ScNi3Ga2 (P63/mmc)

The starting structure is a calculated one from the Open Quantum Materials Database.

How was it computed?
The geometry is from r2SCAN (our DFT code, 500 eV cutoff) under symmetry constraints. Single-point runs followed with the hybrid HSE06 (our DFT code). Values from PBEsol (our DFT code) and the machine-learned potential MACE-MPA-0 follow a separate relaxation.

Computing times, on virtual CPUs of a shared AMD EPYC server
Method | k-points | One run
r2SCAN (our DFT code) | 9×9×3 | 48 s on 1 CPU
r2SCAN (VASP) | 9×9×3 | not given
PBEsol (our DFT code) | 9×9×3 | 23 s on 1 CPU
SCAN+rVV10 (VASP) | 9×9×3 | not given
r2SCAN+rVV10 (our DFT code) | 9×9×3 | 31 s on 1 CPU
HSE06 (our DFT code) | 9×9×3 | 40 s on 8 CPUs
MACE-MPA-0 | n/a | under 1 s on 1 CPU
One run is the wall time to compute the 12-atom cell from scratch, at fixed geometry with those k-points, plus any analysis of its bands, orbitals and charges, which differs between methods.

The properties listed below are for a state with no moment on Ni. HSE06 tends to make a metal's bands too wide and its moments too large, so a GGA is often nearer to measurement. The density of states is a broadened average over interpolated bands, and can be 20% or more from the value at the Fermi level itself.

Where are the atoms?
Hexagonal, P63/mmc (No. 194), with a = 4.048 Å, c = 11.329 Å
Sc 2b (0, 0, 1/4)
Ni 2a (0, 0, 0), 4f (1/3, 2/3, 0.1293)
Ga 4f (2/3, 1/3, 0.0860)

What does the calculation predict?
Property | r2SCAN | HSE06 | PBEsol | MACE-MPA-0
Formation energy (eV/atom) | −0.561 | n/a | −0.585 | −0.551
Volume per atom (Å³) | 13.40 | n/a | 13.21 | 13.78
Bulk modulus (GPa) | n/a | n/a | 150 | 129
Density of states within 0.4 eV of E_F (states/eV per atom) | 0.47 | 0.34 | 0.51 | n/a
Shear modulus (GPa) | n/a | n/a | 70 | 57
Debye temperature from elasticity (K) | n/a | n/a | 427 | 389
Highest phonon at Γ (cm⁻¹) | n/a | n/a | 258 | 229

It has no band gap in r2SCAN. It has none in HSE06 either.

What is known of its stability?
At 0 K, PBEsol finds no imaginary vibration at the zone centre.